Relaxed structures: HgCd3O4

A uniaxial stress strained HgCd3O4 along [010]. Positive strain is tensile. The atoms and the rest of the lattice relaxed, so that the only stress is the imposed one.

HgCd3O4 (Pmmm), relaxed in optB88-vdW (VASP):
{"group": "Pmmm", "cell": {"a": 3.399, "b": 4.783, "c": 6.814}, "sites": [["Cd", "1c", 0, 0, 0.5], ["Cd", "2t", 0.5, 0.5, 0.2527], ["Hg", "1a", 0, 0, 0], ["O", "1e", 0, 0.5, 0], ["O", "1g", 0, 0.5, 0.5], ["O", "2s", 0.5, 0, 0.262]]}

HgCd3O4 (Pmmm), relaxed in BEEF-vdW (VASP):
{"group": "Pmmm", "cell": {"a": 3.436, "b": 4.837, "c": 6.89}, "sites": [["Cd", "1c", 0, 0, 0.5], ["Cd", "2t", 0.5, 0.5, 0.2525], ["Hg", "1a", 0, 0, 0], ["O", "1e", 0, 0.5, 0], ["O", "1g", 0, 0.5, 0.5], ["O", "2s", 0.5, 0, 0.2621]]}

HgCd3O4 (Pmmm), relaxed in r2SCAN+D3(BJ)+SOC (our DFT code):
{"group": "Pmmm", "cell": {"a": 3.346, "b": 4.703, "c": 6.71}, "sites": [["Cd", "1c", 0, 0, 0.5], ["Cd", "2t", 0.5, 0.5, 0.2524], ["Hg", "1a", 0, 0, 0], ["O", "1e", 0, 0.5, 0], ["O", "1g", 0, 0.5, 0.5], ["O", "2s", 0.5, 0, 0.2613]]}

HgCd3O4 (Pmmm), relaxed in LDA (CP2K):
{"group": "Pmmm", "cell": {"a": 3.328, "b": 4.686, "c": 6.675}, "sites": [["Cd", "1c", 0, 0, 0.5], ["Cd", "2t", 0.5, 0.5, 0.2524], ["Hg", "1a", 0, 0, 0], ["O", "1e", 0, 0.5, 0], ["O", "1g", 0, 0.5, 0.5], ["O", "2s", 0.5, 0, 0.2602]]}

HgCd3O4 (Pmmm), -1.5% uniaxial strain along [010], relaxed in r2SCAN (our DFT code):
{"group": "Pmmm", "cell": {"a": 3.381, "b": 4.65, "c": 6.782}, "sites": [["Cd", "1c", 0, 0, 0.5], ["Cd", "2t", 0.5, 0.5, 0.2531], ["Hg", "1a", 0, 0, 0], ["O", "1e", 0, 0.5, 0], ["O", "1g", 0, 0.5, 0.5], ["O", "2s", 0.5, 0, 0.2622]]}

HgCd3O4 (Pmmm), -1.5% uniaxial strain along [010], relaxed in PBEsol (our DFT code):
{"group": "Pmmm", "cell": {"a": 3.369, "b": 4.635, "c": 6.756}, "sites": [["Cd", "1c", 0, 0, 0.5], ["Cd", "2t", 0.5, 0.5, 0.2532], ["Hg", "1a", 0, 0, 0], ["O", "1e", 0, 0.5, 0], ["O", "1g", 0, 0.5, 0.5], ["O", "2s", 0.5, 0, 0.2616]]}

HgCd3O4 (Pmmm), -1.5% uniaxial strain along [010], relaxed in optB88-vdW (VASP):
{"group": "Pmmm", "cell": {"a": 3.419, "b": 4.711, "c": 6.856}, "sites": [["Cd", "1c", 0, 0, 0.5], ["Cd", "2t", 0.5, 0.5, 0.2533], ["Hg", "1a", 0, 0, 0], ["O", "1e", 0, 0.5, 0], ["O", "1g", 0, 0.5, 0.5], ["O", "2s", 0.5, 0, 0.2624]]}

HgCd3O4 (Pmmm), -1.5% uniaxial strain along [010], relaxed in BEEF-vdW (VASP):
{"group": "Pmmm", "cell": {"a": 3.457, "b": 4.763, "c": 6.933}, "sites": [["Cd", "1c", 0, 0, 0.5], ["Cd", "2t", 0.5, 0.5, 0.253], ["Hg", "1a", 0, 0, 0], ["O", "1e", 0, 0.5, 0], ["O", "1g", 0, 0.5, 0.5], ["O", "2s", 0.5, 0, 0.2626]]}

HgCd3O4 (Pmmm), -1.5% uniaxial strain along [010], relaxed in r2SCAN+D3(BJ)+SOC (our DFT code):
{"group": "Pmmm", "cell": {"a": 3.366, "b": 4.632, "c": 6.751}, "sites": [["Cd", "1c", 0, 0, 0.5], ["Cd", "2t", 0.5, 0.5, 0.2529], ["Hg", "1a", 0, 0, 0], ["O", "1e", 0, 0.5, 0], ["O", "1g", 0, 0.5, 0.5], ["O", "2s", 0.5, 0, 0.2619]]}

HgCd3O4 (Pmmm), +1.5% uniaxial strain along [010], relaxed in r2SCAN (our DFT code):
{"group": "Pmmm", "cell": {"a": 3.343, "b": 4.792, "c": 6.701}, "sites": [["Cd", "1c", 0, 0, 0.5], ["Cd", "2t", 0.5, 0.5, 0.252], ["Hg", "1a", 0, 0, 0], ["O", "1e", 0, 0.5, 0], ["O", "1g", 0, 0.5, 0.5], ["O", "2s", 0.5, 0, 0.2611]]}

HgCd3O4 (Pmmm), +1.5% uniaxial strain along [010], relaxed in PBEsol (our DFT code):
{"group": "Pmmm", "cell": {"a": 3.328, "b": 4.776, "c": 6.674}, "sites": [["Cd", "1c", 0, 0, 0.5], ["Cd", "2t", 0.5, 0.5, 0.252], ["Hg", "1a", 0, 0, 0], ["O", "1e", 0, 0.5, 0], ["O", "1g", 0, 0.5, 0.5], ["O", "2s", 0.5, 0, 0.2608]]}

HgCd3O4 (Pmmm), +1.5% uniaxial strain along [010], relaxed in optB88-vdW (VASP):
{"group": "Pmmm", "cell": {"a": 3.38, "b": 4.854, "c": 6.776}, "sites": [["Cd", "1c", 0, 0, 0.5], ["Cd", "2t", 0.5, 0.5, 0.2521], ["Hg", "1a", 0, 0, 0], ["O", "1e", 0, 0.5, 0], ["O", "1g", 0, 0.5, 0.5], ["O", "2s", 0.5, 0, 0.2617]]}

HgCd3O4 (Pmmm), +1.5% uniaxial strain along [010], relaxed in BEEF-vdW (VASP):
{"group": "Pmmm", "cell": {"a": 3.418, "b": 4.908, "c": 6.852}, "sites": [["Cd", "1c", 0, 0, 0.5], ["Cd", "2t", 0.5, 0.5, 0.2521], ["Hg", "1a", 0, 0, 0], ["O", "1e", 0, 0.5, 0], ["O", "1g", 0, 0.5, 0.5], ["O", "2s", 0.5, 0, 0.2616]]}

HgCd3O4 (Pmmm), +1.5% uniaxial strain along [010], relaxed in r2SCAN+D3(BJ)+SOC (our DFT code):
{"group": "Pmmm", "cell": {"a": 3.328, "b": 4.773, "c": 6.672}, "sites": [["Cd", "1c", 0, 0, 0.5], ["Cd", "2t", 0.5, 0.5, 0.2518], ["Hg", "1a", 0, 0, 0], ["O", "1e", 0, 0.5, 0], ["O", "1g", 0, 0.5, 0.5], ["O", "2s", 0.5, 0, 0.2608]]}

HgCd3O4 (Pmmm), +3% uniaxial strain along [010], relaxed in r2SCAN (our DFT code):
{"group": "Pmmm", "cell": {"a": 3.327, "b": 4.863, "c": 6.667}, "sites": [["Cd", "1c", 0, 0, 0.5], ["Cd", "2t", 0.5, 0.5, 0.2516], ["Hg", "1a", 0, 0, 0], ["O", "1e", 0, 0.5, 0], ["O", "1g", 0, 0.5, 0.5], ["O", "2s", 0.5, 0, 0.2606]]}

HgCd3O4 (Pmmm), +3% uniaxial strain along [010], relaxed in PBEsol (our DFT code):
{"group": "Pmmm", "cell": {"a": 3.312, "b": 4.847, "c": 6.64}, "sites": [["Cd", "1c", 0, 0, 0.5], ["Cd", "2t", 0.5, 0.5, 0.2516], ["Hg", "1a", 0, 0, 0], ["O", "1e", 0, 0.5, 0], ["O", "1g", 0, 0.5, 0.5], ["O", "2s", 0.5, 0, 0.2604]]}

HgCd3O4 (Pmmm), +3% uniaxial strain along [010], relaxed in optB88-vdW (VASP):
{"group": "Pmmm", "cell": {"a": 3.364, "b": 4.926, "c": 6.744}, "sites": [["Cd", "1c", 0, 0, 0.5], ["Cd", "2t", 0.5, 0.5, 0.2518], ["Hg", "1a", 0, 0, 0], ["O", "1e", 0, 0.5, 0], ["O", "1g", 0, 0.5, 0.5], ["O", "2s", 0.5, 0, 0.2612]]}

HgCd3O4 (Pmmm), +3% uniaxial strain along [010], relaxed in BEEF-vdW (VASP):
{"group": "Pmmm", "cell": {"a": 3.402, "b": 4.981, "c": 6.818}, "sites": [["Cd", "1c", 0, 0, 0.5], ["Cd", "2t", 0.5, 0.5, 0.2517], ["Hg", "1a", 0, 0, 0], ["O", "1e", 0, 0.5, 0], ["O", "1g", 0, 0.5, 0.5], ["O", "2s", 0.5, 0, 0.2612]]}

HgCd3O4 (Pmmm), +3% uniaxial strain along [010], relaxed in r2SCAN+D3(BJ)+SOC (our DFT code):
{"group": "Pmmm", "cell": {"a": 3.313, "b": 4.844, "c": 6.639}, "sites": [["Cd", "1c", 0, 0, 0.5], ["Cd", "2t", 0.5, 0.5, 0.2514], ["Hg", "1a", 0, 0, 0], ["O", "1e", 0, 0.5, 0], ["O", "1g", 0, 0.5, 0.5], ["O", "2s", 0.5, 0, 0.2603]]}

HgCd3O4 (Pmmm), +3% uniaxial strain along [010], relaxed in LDA (CP2K):
{"group": "Pmmm", "cell": {"a": 3.294, "b": 4.826, "c": 6.605}, "sites": [["Cd", "1c", 0, 0, 0.5], ["Cd", "2t", 0.5, 0.5, 0.2514], ["Hg", "1a", 0, 0, 0], ["O", "1e", 0, 0.5, 0], ["O", "1g", 0, 0.5, 0.5], ["O", "2s", 0.5, 0, 0.2593]]}

HgCd3O4 (Pmmm), +3% uniaxial strain along [010], other dimensions held, relaxed in r2SCAN (our DFT code):
{"group": "Pmmm", "cell": {"a": 3.36, "b": 4.863, "c": 6.737}, "sites": [["Cd", "1c", 0, 0, 0.5], ["Cd", "2t", 0.5, 0.5, 0.2519], ["Hg", "1a", 0, 0, 0], ["O", "1e", 0, 0.5, 0], ["O", "1g", 0, 0.5, 0.5], ["O", "2s", 0.5, 0, 0.261]]}

HgCd3O4 (Pmmm), +3% uniaxial strain along [010], other dimensions held, relaxed in PBEsol (our DFT code):
{"group": "Pmmm", "cell": {"a": 3.348, "b": 4.847, "c": 6.715}, "sites": [["Cd", "1c", 0, 0, 0.5], ["Cd", "2t", 0.5, 0.5, 0.2519], ["Hg", "1a", 0, 0, 0], ["O", "1e", 0, 0.5, 0], ["O", "1g", 0, 0.5, 0.5], ["O", "2s", 0.5, 0, 0.2607]]}

HgCd3O4 (Pmmm), +3% uniaxial strain along [010], other dimensions held, relaxed in optB88-vdW (VASP):
{"group": "Pmmm", "cell": {"a": 3.399, "b": 4.926, "c": 6.814}, "sites": [["Cd", "1c", 0, 0, 0.5], ["Cd", "2t", 0.5, 0.5, 0.2521], ["Hg", "1a", 0, 0, 0], ["O", "1e", 0, 0.5, 0], ["O", "1g", 0, 0.5, 0.5], ["O", "2s", 0.5, 0, 0.2616]]}

HgCd3O4 (Pmmm), +3% uniaxial strain along [010], other dimensions held, relaxed in BEEF-vdW (VASP):
{"group": "Pmmm", "cell": {"a": 3.437, "b": 4.981, "c": 6.89}, "sites": [["Cd", "1c", 0, 0, 0.5], ["Cd", "2t", 0.5, 0.5, 0.2521], ["Hg", "1a", 0, 0, 0], ["O", "1e", 0, 0.5, 0], ["O", "1g", 0, 0.5, 0.5], ["O", "2s", 0.5, 0, 0.2617]]}

HgCd3O4 (Pmmm), +3% uniaxial strain along [010], other dimensions held, relaxed in r2SCAN+D3(BJ)+SOC (our DFT code):
{"group": "Pmmm", "cell": {"a": 3.347, "b": 4.844, "c": 6.71}, "sites": [["Cd", "1c", 0, 0, 0.5], ["Cd", "2t", 0.5, 0.5, 0.2517], ["Hg", "1a", 0, 0, 0], ["O", "1e", 0, 0.5, 0], ["O", "1g", 0, 0.5, 0.5], ["O", "2s", 0.5, 0, 0.2606]]}
